Orthorhombic LiCd2InSe2S2 from first principles

LiCd2InSe2S2 was derived from NaCd2InS4 (I-42m) by replacing 50% of the S by Se in an ordered pattern, then replacing Na by Li.

Structure relaxed by r2SCAN in our DFT code. Also run on that structure: the hybrid HSE06 (our DFT code) and LDA+SOC (GPAW). Relaxed separately: PBEsol (our DFT code).

Computing times, on virtual CPUs of a shared AMD EPYC server
Method | k-points | One run
r2SCAN (our DFT code) | 5×5×5 | 68 s on 1 CPU
PBEsol (our DFT code) | 5×5×5 | 38 s on 1 CPU
LDA+SOC (GPAW) | 5×5×5 | not given
r2SCAN+D3(BJ) (our DFT code) | 5×5×5 | 1.8 min on 1 CPU
rMS-RPBEl (VASP) | 5×5×5 | not given
HSE06 (our DFT code) | 3×3×3 | 60 s on 1 CPU
HSE12 (our DFT code) | 3×3×3 | 60 s on 1 CPU
One run is the wall time to compute the 8-atom cell from scratch, at fixed geometry with those k-points, plus any analysis of its bands, orbitals and charges, which differs between methods.

The formation energy's elemental references include the S8 molecule.

The crystal is orthorhombic, Fmm2 (No. 42), with a = 8.379 Å, b = 8.402 Å, c = 11.716 Å. Its sites are Li 4a (0, 0, 0.9870); Se 8d (0.242, 0, 0.1196); S 8c (0, 0.247, 0.3809); Cd 8b (1/4, 1/4, 0.2565); In 4a (0, 0, 0.4990). Li has 2 S at 2.46 and 2 Se at 2.55 Å; Cd has 2 S at 2.55 and 2 Se at 2.64 Å; In has 2 S at 2.50 and 2 Se at 2.58 Å.

Property | Method and value
Band gap (eV) | r2SCAN gives 1.80, HSE06 gives 2.29, PBEsol gives 1.30, LDA+SOC gives 1.05
Formation energy (eV/atom) | r2SCAN gives −0.944, PBEsol gives −0.749
Volume per atom (Å³) | r2SCAN gives 25.78, PBEsol gives 25.17
Mean static permittivity | r2SCAN gives 8.8
Bulk modulus (GPa) | PBEsol gives 44
Harmonic-mean electron mass (m_e) | r2SCAN gives 0.194, PBEsol gives 0.157
Harmonic-mean hole mass (m_e) | r2SCAN gives 0.45, PBEsol gives 0.38
Mean electronic permittivity | r2SCAN gives 5.42
Shear modulus (GPa) | PBEsol gives 15

In r2SCAN the gap is direct; the valence edge is mainly Se p and S p.

At 0 K, r2SCAN finds no imaginary vibration at the zone centre.